Crystal record: Co6Pt2FeNi (Amm2)

Co6Pt2FeNi was modelled from Co3PdNi (Cmcm; itself made from Co by substitution) by replacing 50% of the Ni by Fe in an ordered pattern, then replacing Pd by Pt.

Method
The DFT code relaxed the cell in PBEsol, with the DFT code's soft PAW datasets, plane waves to 420 eV, Gaussian smearing of 0.1 eV. A copy was also relaxed with the machine-learned potential PET-OMat-S and r2SCAN.

Computing times, on virtual CPUs of a shared AMD EPYC server
Method | k-points | One run
PBEsol | 12×8×12 | 2.4 min on 8 CPUs
r2SCAN | 12×8×12 | 1.8 min on 8 CPUs
PET-OMat-S | n/a | under 1 s on 1 CPU
PBEsol+DMFT (w2dynamics) | 14×8×14 | not given
One run is the wall time to compute the 10-atom cell from scratch, at fixed geometry with those k-points, plus any analysis of its bands, orbitals and charges, which differs between methods. DMFT's k-points and times are for primitive cells, which can have fewer atoms, and one run covers its bands and all the iterations of its loop.

Bulk Co6Pt2FeNi was computed with parallel spins. At its relaxed geometry under PBEsol, the lower of two antiparallel starts ends within 15 meV per magnetic atom, so the true order is left open.

Properties
Formation energy (eV/atom): PBEsol gives 0.034, PET-OMat-S gives 0.014, r2SCAN gives −0.007
Spin moment per atom (μB): PBEsol gives 1.39, r2SCAN gives 1.55
Volume per atom (Å³): PBEsol gives 11.67, PET-OMat-S gives 12.05, r2SCAN gives 12.05
Bulk modulus (GPa): PET-OMat-S gives 133

It has no band gap in PBEsol. The force field EAM disagrees on the bulk modulus, giving 192 GPa. Dynamical mean-field theory (PBEsol+DMFT in w2dynamics; U = 7.3 eV and J = 0.88 eV on Co d; U = 6.6 eV and J = 0.82 eV on Fe d; U = 8.5 eV and J = 0.93 eV on Ni d) describes the paramagnet at 600 K. Such results depend on U and J. The paramagnet is a metal whose carriers scatter off the localised d electrons of Fe, so no mass enhancement is given. It has unscreened d moments of up to 2.2 μB.

Stability
At 0 K, PET-OMat-S finds no imaginary vibration in a supercell of 80 atoms. In PBEsol it is unstable against its elements.

Structure
data_Co6Pt2FeNi
_symmetry_space_group_name_H-M 'Amm2'
_symmetry_Int_Tables_number 38
_cell_length_a 4.07
_cell_length_b 2.577
_cell_length_c 22.251
_cell_angle_alpha 90
_cell_angle_beta 90
_cell_angle_gamma 90
loop_
_atom_site_label
_atom_site_fract_x
_atom_site_fract_y
_atom_site_fract_z
Co1 0 0 0.8763
Co2 0.5 0 0.1234
Co3 0 0 0.0619
Co4 0.5 0 0.5317
Co5 0 0 0.4679
Co6 0.5 0 0.9395
Fe1 0.5 0 0.344
Ni1 0 0 0.6558
Pt1 0 0 0.2761
Pt2 0.5 0 0.7235